Relaxed structures: FeCoAl2As2

Biaxial strain was applied to FeCoAl2As2 in the (11-20) plane. Positive strain is tensile. Indices refer to the conventional cell of the ordered crystal (R-3m). The atoms and the rest of the lattice relaxed, so that the only stress is the imposed one.

FeCoAl2As2 (R-3m), -2% biaxial strain in the (11-20) plane, spin-polarized, relaxed in PBE (GPAW):
{"group": "C2/m", "cell": {"a": 6.533, "b": 3.924, "c": 7.23, "beta": 107.53}, "sites": [["Al", "4i", 0.1182, 0.5, 0.8666], ["As", "4i", 0.1114, 0, 0.3435], ["Co", "2a", 0, 0, 0], ["Fe", "2d", 0, 0.5, 0.5]]}

FeCoAl2As2 (R-3m), -1% biaxial strain in the (11-20) plane, spin-polarized, relaxed in PBE (GPAW):
{"group": "C2/m", "cell": {"a": 6.599, "b": 3.886, "c": 7.304, "beta": 107.53}, "sites": [["Al", "4i", 0.1201, 0.5, 0.8663], ["As", "4i", 0.1127, 0, 0.3425], ["Co", "2a", 0, 0, 0], ["Fe", "2d", 0, 0.5, 0.5]]}

FeCoAl2As2 (R-3m), +1% biaxial strain in the (11-20) plane, spin-polarized, relaxed in PBE (GPAW):
{"group": "C2/m", "cell": {"a": 6.733, "b": 3.81, "c": 7.452, "beta": 107.53}, "sites": [["Al", "4i", 0.1241, 0.5, 0.8658], ["As", "4i", 0.1151, 0, 0.3409], ["Co", "2a", 0, 0, 0], ["Fe", "2d", 0, 0.5, 0.5]]}

FeCoAl2As2 (R-3m), +2% biaxial strain in the (11-20) plane, spin-polarized, relaxed in PBE (GPAW):
{"group": "C2/m", "cell": {"a": 6.799, "b": 3.77, "c": 7.525, "beta": 107.53}, "sites": [["Al", "4i", 0.1262, 0.5, 0.866], ["As", "4i", 0.1166, 0, 0.3397], ["Co", "2a", 0, 0, 0], ["Fe", "2d", 0, 0.5, 0.5]]}

FeCoAl2As2 (R-3m), +2% biaxial strain in the (11-20) plane, other dimensions held, spin-polarized, relaxed in PBE (GPAW):
{"group": "C2/m", "cell": {"a": 6.799, "b": 3.849, "c": 7.525, "beta": 107.53}, "sites": [["Al", "4i", 0.1245, 0.5, 0.8676], ["As", "4i", 0.1146, 0, 0.3394], ["Co", "2a", 0, 0, 0], ["Fe", "2d", 0, 0.5, 0.5]]}
